Relaxed structures: PdNF

One point defect at a time was put into PdNF: F vacancy; Pd vacancy. The perfect cell has 36 atoms. Its lattice was held, and the atoms relaxed.

A neutral F vacancy in PdNF (P-1), 36-atom cell, relaxed in PBEsol:
35
Lattice="-3.0958 4.9271 -5.4628 3.6802 -5.2558 -5.3954 -8.9077 -0.0778 -0.0167" pbc="T T T"
F -3.478 -0.852 -9.759
F -6.467 -0.949 -9.738
F -0.557 -0.869 -9.745
N -5.324 -2.517 -7.678
N -10.117 2.462 -7.685
N -4.212 2.481 -7.662
N -2.332 -2.573 -7.576
N 0.662 -2.55 -7.624
N -7.127 2.429 -7.648
F -8.91 0.305 -6.6
F -3.13 0.28 -6.542
Pd -5.331 -1.698 -5.994
Pd 0.696 -1.67 -5.968
Pd -10.113 3.333 -6.027
Pd -7.135 3.337 -6.027
Pd -4.223 3.369 -6.021
Pd -2.304 -1.713 -5.917
Pd -4.105 -3.798 -4.876
Pd -1.143 -3.783 -4.876
Pd 1.846 -3.743 -4.874
Pd -6.02 1.225 -4.887
Pd -8.974 1.293 -4.909
Pd -3.086 1.326 -4.879
F -8.23 -0.741 -4.301
F -5.344 -0.716 -4.31
F -2.313 -0.691 -4.243
N -9.003 2.196 -3.263
N -4.081 -2.947 -3.214
N -1.13 -2.923 -3.213
N 1.855 -2.873 -3.214
N -6.074 2.221 -3.199
N -3.06 2.227 -3.24
F -7.792 0.407 -1.154
F -4.824 0.506 -1.166
F -1.826 0.521 -1.159

A neutral F vacancy in PdNF (P-1), 36-atom cell, relaxed in r2SCAN (doubtful: it relaxed to a cell whose proportions differ from the given one's by over 8%):
35
Lattice="-3.3693 4.7024 -5.3531 4.0278 -5.155 -5.4249 -9.6414 -0.0203 0.0021" pbc="T T T"
F -3.702 -0.903 -9.66
F -0.604 -0.954 -9.614
F -6.979 -0.947 -9.622
N 0.788 -2.546 -7.597
N -5.722 -2.42 -7.63
N -10.94 2.325 -7.57
N -7.681 2.261 -7.569
N -4.567 2.31 -7.562
N -2.481 -2.581 -7.55
F -3.342 0.206 -6.536
F -0.043 0.261 -6.545
Pd -2.411 -1.69 -5.884
Pd -5.733 -1.624 -5.909
Pd 0.865 -1.647 -5.92
Pd -10.932 3.221 -5.901
Pd -7.681 3.177 -5.933
Pd -4.591 3.195 -5.893
Pd -4.469 -3.703 -4.936
Pd -1.231 -3.714 -4.904
Pd 1.982 -3.703 -4.903
Pd -6.528 1.102 -4.874
Pd -3.379 1.218 -4.832
Pd -9.727 1.252 -4.833
F -8.8 -0.664 -4.203
F -5.725 -0.732 -4.155
F -2.405 -0.654 -4.185
N -4.406 -2.859 -3.246
N -1.224 -2.85 -3.221
N 2.001 -2.832 -3.219
N -3.345 2.126 -3.165
N -9.755 2.187 -3.172
N -6.634 2.113 -3.126
F -8.515 0.383 -1.207
F -5.241 0.468 -1.189
F -2.028 0.468 -1.192

A neutral Pd vacancy in PdNF (P-1), 36-atom cell, relaxed in PBEsol:
35
Lattice="-3.0958 4.9271 -5.4628 3.6802 -5.2558 -5.3954 -8.9077 -0.0778 -0.0167" pbc="T T T"
F -6.252 -1 -9.786
F -0.585 -0.73 -9.803
F -3.403 -0.808 -9.73
N 0.709 -2.433 -7.66
N -10.086 2.383 -7.668
N -4.261 2.531 -7.68
N -2.334 -2.596 -7.583
N -7.167 2.516 -7.647
N -5.236 -2.763 -7.536
F -0.04 0.342 -6.561
F -5.949 0.47 -6.578
F -3.037 0.331 -6.538
Pd -4.242 3.48 -6.064
Pd 0.717 -1.62 -5.967
Pd -10.022 3.26 -5.997
Pd -7.12 3.417 -5.995
Pd -5.281 -1.822 -5.931
Pd -2.337 -1.703 -5.938
Pd -1.222 -3.78 -4.862
Pd 1.772 -3.692 -4.918
Pd -8.929 1.241 -4.866
Pd -5.966 1.375 -4.899
Pd -3.031 1.412 -4.898
F -8.218 -0.803 -4.262
F -5.325 -0.651 -4.333
F -2.335 -0.687 -4.275
N -3.01 2.349 -3.278
N -4.122 -2.896 -3.18
N -1.196 -2.885 -3.224
N 1.855 -2.881 -3.225
N -8.934 2.068 -3.178
N -5.993 2.197 -3.207
F -8.175 -0.244 -1.258
F -2.013 0.636 -1.212
F -4.923 0.468 -1.143

A neutral Pd vacancy in PdNF (P-1), 36-atom cell, relaxed in r2SCAN (doubtful: it relaxed to a cell whose proportions differ from the given one's by over 8%):
35
Lattice="-3.3693 4.7024 -5.3531 4.0278 -5.155 -5.4249 -9.6414 -0.0203 0.0021" pbc="T T T"
F -6.535 -0.836 -9.747
F -3.469 -0.776 -9.677
F -0.471 -0.878 -9.63
N 0.795 -2.513 -7.634
N -7.783 2.323 -7.556
N -4.541 2.372 -7.576
N -5.761 -2.692 -7.523
N -2.601 -2.638 -7.526
N -10.974 2.33 -7.549
F -3.431 0.171 -6.528
F -0.099 0.191 -6.547
F -6.411 0.37 -6.55
Pd -5.827 -1.805 -5.856
Pd -2.549 -1.722 -5.87
Pd 0.803 -1.679 -5.928
Pd -10.832 3.279 -5.909
Pd -7.664 3.285 -5.905
Pd -4.475 3.285 -5.91
Pd -1.276 -3.696 -4.894
Pd 1.997 -3.687 -4.903
Pd -3.365 1.246 -4.861
Pd -9.736 1.23 -4.833
Pd -6.576 1.257 -4.832
F -8.906 -0.796 -4.208
F -5.859 -0.71 -4.197
F -2.534 -0.682 -4.184
N -4.503 -2.883 -3.177
N -1.273 -2.811 -3.216
N 1.999 -2.821 -3.201
N -3.298 2.177 -3.213
N -9.774 2.072 -3.138
N -6.655 2.073 -3.117
F -8.491 0.13 -1.31
F -5.156 0.517 -1.206
F -2.026 0.5 -1.187
